Relaxed structures: Np

Biaxial strain was applied to pure Np in the (001) plane. Positive strain is tensile. The atoms and the rest of the lattice relaxed, so that the only stress is the imposed one.

Np (P4/nmm), +1% biaxial strain in the (001) plane, relaxed in r2SCAN:
{"group": "P4/nmm", "origin": 2, "cell": {"a": 4.616, "c": 3.445}, "sites": [["Np", "2a", 0.25, 0.75, 0], ["Np", "2c", 0.25, 0.25, 0.694]]}

Np (P4/nmm), +1% biaxial strain in the (001) plane, relaxed in PBEsol:
{"group": "P4/nmm", "origin": 2, "cell": {"a": 4.604, "c": 3.369}, "sites": [["Np", "2a", 0.25, 0.75, 0], ["Np", "2c", 0.25, 0.25, 0.6818]]}

Np (P4/nmm), +1% biaxial strain in the (001) plane, relaxed in HSE06:
{"group": "P4/nmm", "origin": 2, "cell": {"a": 4.554, "c": 3.474}, "sites": [["Np", "2a", 0.25, 0.75, 0], ["Np", "2c", 0.25, 0.25, 0.7041]]}

Np (P4/nmm), +2% biaxial strain in the (001) plane, relaxed in r2SCAN:
{"group": "P4/nmm", "origin": 2, "cell": {"a": 4.662, "c": 3.411}, "sites": [["Np", "2a", 0.25, 0.75, 0], ["Np", "2c", 0.25, 0.25, 0.6954]]}

Np (P4/nmm), +2% biaxial strain in the (001) plane, relaxed in PBEsol:
{"group": "P4/nmm", "origin": 2, "cell": {"a": 4.65, "c": 3.33}, "sites": [["Np", "2a", 0.25, 0.75, 0], ["Np", "2c", 0.25, 0.25, 0.6826]]}

Np (P4/nmm), +2% biaxial strain in the (001) plane, relaxed in HSE06:
{"group": "P4/nmm", "origin": 2, "cell": {"a": 4.599, "c": 3.446}, "sites": [["Np", "2a", 0.25, 0.75, 0], ["Np", "2c", 0.25, 0.25, 0.7055]]}

Np (P4/nmm), +3% biaxial strain in the (001) plane, relaxed in r2SCAN:
{"group": "P4/nmm", "origin": 2, "cell": {"a": 4.708, "c": 3.371}, "sites": [["Np", "2a", 0.25, 0.75, 0], ["Np", "2c", 0.25, 0.25, 0.6965]]}

Np (P4/nmm), +3% biaxial strain in the (001) plane, relaxed in PBEsol:
{"group": "P4/nmm", "origin": 2, "cell": {"a": 4.695, "c": 3.284}, "sites": [["Np", "2a", 0.25, 0.75, 0], ["Np", "2c", 0.25, 0.25, 0.6832]]}

Np (P4/nmm), +3% biaxial strain in the (001) plane, relaxed in HSE06:
{"group": "P4/nmm", "origin": 2, "cell": {"a": 4.644, "c": 3.397}, "sites": [["Np", "2a", 0.25, 0.75, 0], ["Np", "2c", 0.25, 0.25, 0.7077]]}

Np (P4/nmm), +3% biaxial strain in the (001) plane, other dimensions held, relaxed in r2SCAN:
{"group": "P4/nmm", "origin": 2, "cell": {"a": 4.708, "c": 3.475}, "sites": [["Np", "2a", 0.25, 0.75, 0], ["Np", "2c", 0.25, 0.25, 0.7021]]}

Np (P4/nmm), +3% biaxial strain in the (001) plane, other dimensions held, relaxed in PBEsol:
{"group": "P4/nmm", "origin": 2, "cell": {"a": 4.695, "c": 3.403}, "sites": [["Np", "2a", 0.25, 0.75, 0], ["Np", "2c", 0.25, 0.25, 0.6895]]}

Np (P4/nmm), +3% biaxial strain in the (001) plane, other dimensions held, relaxed in HSE06:
{"group": "P4/nmm", "origin": 2, "cell": {"a": 4.644, "c": 3.496}, "sites": [["Np", "2a", 0.25, 0.75, 0], ["Np", "2c", 0.25, 0.25, 0.7107]]}
